Relaxed structures: PtNi4Al5

In PtNi4Al5, every Ni atom was replaced by Ti, Co or Ir. Each began in the structure of PtNi4Al5, and the atoms and the lattice relaxed within its symmetry.

PtNi4Al5 (P4/m), relaxed in PBEsol (Quantum ESPRESSO):
{"group": "P4/m", "cell": {"a": 6.465, "c": 2.932}, "sites": [["Al", "1d", 0.5, 0.5, 0.5], ["Al", "4k", 0.1032, 0.6839, 0.5], ["Ni", "4j", 0.2038, 0.3929, 0], ["Pt", "1a", 0, 0, 0]]}

PtNi4Al5 (P4/m), relaxed in r2SCAN (VASP):
{"group": "P4/m", "cell": {"a": 6.465, "c": 2.936}, "sites": [["Al", "1d", 0.5, 0.5, 0.5], ["Al", "4k", 0.1033, 0.684, 0.5], ["Ni", "4j", 0.2038, 0.3935, 0], ["Pt", "1a", 0, 0, 0]]}

PtCo4Al5 (P4/m), spin-polarized, relaxed in r2SCAN (VASP) (doubtful):
{"group": "P4/m", "cell": {"a": 6.445, "c": 2.884}, "sites": [["Al", "1d", 0.5, 0.5, 0.5], ["Al", "4k", 0.1048, 0.6814, 0.5], ["Co", "4j", 0.2027, 0.3931, 0], ["Pt", "1a", 0, 0, 0]]}

PtIr4Al5 (P4/m), unstable to distortion according to a learned potential, relaxed in r2SCAN (VASP):
{"group": "P4/m", "cell": {"a": 6.755, "c": 2.987}, "sites": [["Al", "1d", 0.5, 0.5, 0.5], ["Al", "4k", 0.1015, 0.6976, 0.5], ["Ir", "4j", 0.1998, 0.4023, 0], ["Pt", "1a", 0, 0, 0]]}

PtTi4Al5 (P4/m), held on the lattice of PtNi4Al5, relaxed in PBEsol (Quantum ESPRESSO):
{"group": "P4/m", "cell": {"a": 6.465, "c": 2.932}, "sites": [["Al", "1d", 0.5, 0.5, 0.5], ["Al", "4k", 0.1029, 0.7148, 0.5], ["Pt", "1a", 0, 0, 0], ["Ti", "4j", 0.1919, 0.4055, 0]]}

PtTi4Al5 (P4/m), held on the lattice of PtNi4Al5, relaxed in r2SCAN (VASP):
{"group": "P4/m", "cell": {"a": 6.466, "c": 2.935}, "sites": [["Al", "1d", 0.5, 0.5, 0.5], ["Al", "4k", 0.1016, 0.7148, 0.5], ["Pt", "1a", 0, 0, 0], ["Ti", "4j", 0.1931, 0.4048, 0]]}
